Computed properties of Ga2Al5P7 (Imm2)

The starting structure is that of AlP (F-43m), with 2/7 of the Al replaced by Ga in one ordered arrangement.

Our DFT code relaxed the cell in HSE06, with our DFT code's soft PAW datasets, plane waves to 420 eV, Gaussian smearing of 0.02 eV, and energies, forces and stresses corrected to twice the k-points along each axis by r2SCAN's change. A copy was also relaxed with r2SCAN (our DFT code) and the machine-learned potential PET-OMat-S.

Computing times, on virtual CPUs of a shared Intel Xeon server
Method | k-points | One run
HSE06 (our DFT code) | 3×3×3 | 3.2 min on 1 CPU
r2SCAN (our DFT code) | 6×6×6 | 3.8 min on 2 CPUs
r2SCAN+D4 (our DFT code) | 6×6×6 | 5.6 min on 4 CPUs
mTASK (VASP) | 6×6×6 | not given
DD-r2SCANH (our DFT code) | 3×3×3 | 2.6 min on 2 CPUs
PET-OMat-S | n/a | under 1 s on 1 CPU
One run is the wall time to compute the 14-atom cell from scratch, at fixed geometry with those k-points, plus any analysis of its bands, orbitals and charges, which differs between methods. One run of DD-r2SCANH (our DFT code) leaves out the run for its permittivity. Semilocal runs correct the energies, forces and stresses of HSE06 (our DFT code) for a coarse k-mesh, and a single run's time leaves them out.

The formation energy's elemental references include orthorhombic P. The HSE06 k-mesh is coarse, which can put its gap about 0.1 eV off.

Property | Method and value
Band gap (eV) | HSE06 gives 2.21, r2SCAN gives 1.82
Formation energy (eV/atom) | HSE06 gives −0.673, r2SCAN gives −0.683, PET-OMat-S gives −0.569
Volume per atom (Å³) | HSE06 gives 20.50, r2SCAN gives 20.48, PET-OMat-S gives 20.88
Bulk modulus (GPa) | PET-OMat-S gives 80

In HSE06 the gap is direct.

At 0 K, HSE06 finds no imaginary vibration at the zone centre.

The crystal is orthorhombic (Imm2). Its primitive cell in extended XYZ format, in Å:
14
Lattice="-3.8718 0 0 0 0 -5.4715 1.9359 -13.5447 -2.7358" pbc="T T T"
Al 0 -9.673 -5.47
Al -1.936 -11.608 -2.736
Al -1.936 0 -2.736
Al 0 -1.937 -5.472
Al -1.936 -3.872 -2.734
P -1.936 -9.673 -4.105
P 0 -11.608 -6.84
P 0 0 -1.369
P -1.936 -1.936 -4.104
P 0 -3.871 -1.369
P -1.936 -5.804 -4.103
P 0 -7.741 -6.839
Ga 0 -5.809 -5.47
Ga -1.936 -7.736 -2.735